Relaxed structures: MgScCu4

A uniaxial stress strained MgScCu4 along [111]. Positive strain is tensile. The atoms and the rest of the lattice relaxed, so that the only stress is the imposed one.

MgScCu4 (F-43m), relaxed in OFR2 (VASP):
{"group": "F-43m", "cell": {"a": 6.97}, "sites": [["Cu", "16e", 0.1245, 0.1245, 0.3755], ["Mg", "4d", 0.25, 0.25, 0.75], ["Sc", "4a", 0, 0, 0]]}

MgScCu4 (F-43m), relaxed in LDA (CP2K):
{"group": "F-43m", "cell": {"a": 6.909}, "sites": [["Cu", "16e", 0.1246, 0.1246, 0.6246], ["Mg", "4c", 0.25, 0.25, 0.25], ["Sc", "4a", 0, 0, 0]]}

MgScCu4 (F-43m), -2% uniaxial strain along [111], relaxed in r2SCAN (our DFT code):
{"group": "R3m", "cell": {"a": 4.975, "c": 11.885}, "sites": [["Cu", "3a", 0, 0, 0.3755], ["Cu", "9b", 0.1674, 0.3348, 0.2083], ["Mg", "3a", 0, 0, 0.749], ["Sc", "3a", 0, 0, 0.0006]]}

MgScCu4 (F-43m), -2% uniaxial strain along [111], relaxed in PBEsol (our DFT code):
{"group": "R3m", "cell": {"a": 4.949, "c": 11.822}, "sites": [["Cu", "3a", 0, 0, 0.3755], ["Cu", "9b", 0.1673, 0.3347, 0.2083], ["Mg", "3a", 0, 0, 0.749], ["Sc", "3a", 0, 0, 0.0006]]}

MgScCu4 (F-43m), -2% uniaxial strain along [111], relaxed in OFR2 (VASP):
{"group": "R3m", "cell": {"a": 4.953, "c": 11.83}, "sites": [["Cu", "3a", 0, 0, 0.3755], ["Cu", "9b", 0.1674, 0.3348, 0.2083], ["Mg", "3a", 0, 0, 0.749], ["Sc", "3a", 0, 0, 0.0006]]}

MgScCu4 (F-43m), -2% uniaxial strain along [111], relaxed in HSE06 (our DFT code):
{"group": "R3m", "cell": {"a": 5.037, "c": 12.03}, "sites": [["Cu", "3a", 0, 0, 0.3756], ["Cu", "9b", 0.1675, 0.3349, 0.2083], ["Mg", "3a", 0, 0, 0.7489], ["Sc", "3a", 0, 0, 0.0006]]}

MgScCu4 (F-43m), -2% uniaxial strain along [111], relaxed in LDA (CP2K):
{"group": "R3m", "cell": {"a": 4.912, "c": 11.728}, "sites": [["Cu", "3a", 0, 0, 0.3754], ["Cu", "9b", 0.1673, 0.3345, 0.2083], ["Mg", "3a", 0, 0, 0.7492], ["Sc", "3a", 0, 0, 0.0007]]}

MgScCu4 (F-43m), -1% uniaxial strain along [111], relaxed in r2SCAN (our DFT code):
{"group": "R3m", "cell": {"a": 4.963, "c": 12.006}, "sites": [["Cu", "3a", 0, 0, 0.3755], ["Cu", "9b", 0.1674, 0.3348, 0.2082], ["Mg", "3a", 0, 0, 0.7495], ["Sc", "3a", 0, 0, 0.0003]]}

MgScCu4 (F-43m), -1% uniaxial strain along [111], relaxed in PBEsol (our DFT code):
{"group": "R3m", "cell": {"a": 4.936, "c": 11.943}, "sites": [["Cu", "3a", 0, 0, 0.3754], ["Cu", "9b", 0.1673, 0.3346, 0.2082], ["Mg", "3a", 0, 0, 0.7495], ["Sc", "3a", 0, 0, 0.0004]]}

MgScCu4 (F-43m), -1% uniaxial strain along [111], relaxed in OFR2 (VASP):
{"group": "R3m", "cell": {"a": 4.94, "c": 11.951}, "sites": [["Cu", "3a", 0, 0, 0.3755], ["Cu", "9b", 0.1674, 0.3348, 0.2082], ["Mg", "3a", 0, 0, 0.7495], ["Sc", "3a", 0, 0, 0.0003]]}

MgScCu4 (F-43m), -1% uniaxial strain along [111], relaxed in HSE06 (our DFT code):
{"group": "R3m", "cell": {"a": 5.024, "c": 12.153}, "sites": [["Cu", "3a", 0, 0, 0.3755], ["Cu", "9b", 0.1674, 0.3349, 0.2082], ["Mg", "3a", 0, 0, 0.7494], ["Sc", "3a", 0, 0, 0.0004]]}

MgScCu4 (F-43m), -1% uniaxial strain along [111], relaxed in LDA (CP2K):
{"group": "R3m", "cell": {"a": 4.898, "c": 11.848}, "sites": [["Cu", "3a", 0, 0, 0.3754], ["Cu", "9b", 0.1672, 0.3345, 0.2082], ["Mg", "3a", 0, 0, 0.7495], ["Sc", "3a", 0, 0, 0.0004]]}

MgScCu4 (F-43m), +1% uniaxial strain along [111], relaxed in r2SCAN (our DFT code):
{"group": "R3m", "cell": {"a": 4.94, "c": 12.249}, "sites": [["Cu", "3a", 0, 0, 0.6245], ["Cu", "9b", 0.0013, 0.5006, 0.1252], ["Mg", "3a", 0, 0, 0.2494], ["Sc", "3a", 0, 0, 0.0004]]}

MgScCu4 (F-43m), +1% uniaxial strain along [111], relaxed in PBEsol (our DFT code):
{"group": "R3m", "cell": {"a": 4.914, "c": 12.184}, "sites": [["Cu", "3a", 0, 0, 0.6245], ["Cu", "9b", 0.0011, 0.5006, 0.1252], ["Mg", "3a", 0, 0, 0.2495], ["Sc", "3a", 0, 0, 0.0004]]}

MgScCu4 (F-43m), +1% uniaxial strain along [111], relaxed in OFR2 (VASP):
{"group": "R3m", "cell": {"a": 4.917, "c": 12.192}, "sites": [["Cu", "3a", 0, 0, 0.6244], ["Cu", "9b", 0.0012, 0.5006, 0.1252], ["Mg", "3a", 0, 0, 0.2495], ["Sc", "3a", 0, 0, 0.0004]]}

MgScCu4 (F-43m), +1% uniaxial strain along [111], relaxed in HSE06 (our DFT code):
{"group": "R3m", "cell": {"a": 5.001, "c": 12.398}, "sites": [["Cu", "3a", 0, 0, 0.3756], ["Cu", "9b", 0.1673, 0.3347, 0.2081], ["Mg", "3a", 0, 0, 0.7506], ["Sc", "3a", 0, 0, 0.9996]]}

MgScCu4 (F-43m), +1% uniaxial strain along [111], relaxed in LDA (CP2K):
{"group": "R3m", "cell": {"a": 4.874, "c": 12.087}, "sites": [["Cu", "3a", 0, 0, 0.6245], ["Cu", "9b", 0.001, 0.5005, 0.1251], ["Mg", "3a", 0, 0, 0.2497], ["Sc", "3a", 0, 0, 0.0005]]}

MgScCu4 (F-43m), +2% uniaxial strain along [111], relaxed in r2SCAN (our DFT code):
{"group": "R3m", "cell": {"a": 4.929, "c": 12.37}, "sites": [["Cu", "3a", 0, 0, 0.6244], ["Cu", "9b", 0.0012, 0.5006, 0.1253], ["Mg", "3a", 0, 0, 0.2489], ["Sc", "3a", 0, 0, 0.0008]]}

MgScCu4 (F-43m), +2% uniaxial strain along [111], relaxed in PBEsol (our DFT code):
{"group": "R3m", "cell": {"a": 4.903, "c": 12.305}, "sites": [["Cu", "3a", 0, 0, 0.6245], ["Cu", "9b", 0.001, 0.5005, 0.1252], ["Mg", "3a", 0, 0, 0.2489], ["Sc", "3a", 0, 0, 0.0009]]}

MgScCu4 (F-43m), +2% uniaxial strain along [111], relaxed in OFR2 (VASP):
{"group": "R3m", "cell": {"a": 4.906, "c": 12.313}, "sites": [["Cu", "3a", 0, 0, 0.6244], ["Cu", "9b", 0.0011, 0.5006, 0.1253], ["Mg", "3a", 0, 0, 0.2489], ["Sc", "3a", 0, 0, 0.0008]]}

MgScCu4 (F-43m), +2% uniaxial strain along [111], relaxed in HSE06 (our DFT code):
{"group": "R3m", "cell": {"a": 4.99, "c": 12.521}, "sites": [["Cu", "3a", 0, 0, 0.6244], ["Cu", "9b", 0.0012, 0.5006, 0.1253], ["Mg", "3a", 0, 0, 0.2488], ["Sc", "3a", 0, 0, 0.001]]}

MgScCu4 (F-43m), +2% uniaxial strain along [111], relaxed in LDA (CP2K):
{"group": "R3m", "cell": {"a": 4.863, "c": 12.207}, "sites": [["Cu", "3a", 0, 0, 0.3754], ["Cu", "9b", 0.1672, 0.3343, 0.2081], ["Mg", "3a", 0, 0, 0.7511], ["Sc", "3a", 0, 0, 0.9991]]}

MgScCu4 (F-43m), +2% uniaxial strain along [111], other dimensions held, relaxed in r2SCAN (our DFT code):
{"group": "R3m", "cell": {"a": 4.951, "c": 12.37}, "sites": [["Cu", "3a", 0, 0, 0.6245], ["Cu", "9b", 0.0012, 0.5006, 0.1253], ["Mg", "3a", 0, 0, 0.2491], ["Sc", "3a", 0, 0, 0.0007]]}

MgScCu4 (F-43m), +2% uniaxial strain along [111], other dimensions held, relaxed in PBEsol (our DFT code):
{"group": "R3m", "cell": {"a": 4.925, "c": 12.305}, "sites": [["Cu", "3a", 0, 0, 0.6245], ["Cu", "9b", 0.0011, 0.5005, 0.1252], ["Mg", "3a", 0, 0, 0.2491], ["Sc", "3a", 0, 0, 0.0007]]}

MgScCu4 (F-43m), +2% uniaxial strain along [111], other dimensions held, relaxed in OFR2 (VASP):
{"group": "R3m", "cell": {"a": 4.928, "c": 12.313}, "sites": [["Cu", "3a", 0, 0, 0.6244], ["Cu", "9b", 0.0011, 0.5006, 0.1253], ["Mg", "3a", 0, 0, 0.2491], ["Sc", "3a", 0, 0, 0.0007]]}

MgScCu4 (F-43m), +2% uniaxial strain along [111], other dimensions held, relaxed in HSE06 (our DFT code):
{"group": "R3m", "cell": {"a": 5.012, "c": 12.521}, "sites": [["Cu", "3a", 0, 0, 0.3756], ["Cu", "9b", 0.1673, 0.3346, 0.2081], ["Mg", "3a", 0, 0, 0.751], ["Sc", "3a", 0, 0, 0.9992]]}

MgScCu4 (F-43m), +2% uniaxial strain along [111], other dimensions held, relaxed in LDA (CP2K):
{"group": "R3m", "cell": {"a": 4.886, "c": 12.207}, "sites": [["Cu", "3a", 0, 0, 0.6245], ["Cu", "9b", 0.001, 0.5005, 0.1251], ["Mg", "3a", 0, 0, 0.2493], ["Sc", "3a", 0, 0, 0.0008]]}
